Relaxed structures: SnSi4

In SnSi4, a fraction x of the Sn atoms was replaced by C. Every composition used one cell of 10 atoms with 2 of these sites, and the atoms and the lattice relaxed.

SnCSi8 (Cm), relaxed in PBEsol (VASP):
{"group": "Cm", "cell": {"a": 19.755, "b": 3.717, "c": 5.279, "beta": 105.34}, "sites": [["C", "2a", 0.3962, 0.5, 0.6346], ["Si", "2a", 0.1, 0.5, 0.1675], ["Si", "2a", 0.2099, 0, 0.7252], ["Si", "2a", 0.2112, 0.5, 0.4646], ["Si", "2a", 0.3138, 0, 0.0607], ["Si", "2a", 0.3168, 0.5, 0.3315], ["Si", "2a", 0.3999, 0, 0.8214], ["Si", "2a", 0.4736, 0.5, 0.4812], ["Si", "2a", 0.4869, 0, 0.228], ["Sn", "2a", 0.0916, 0, 0.8354]]}
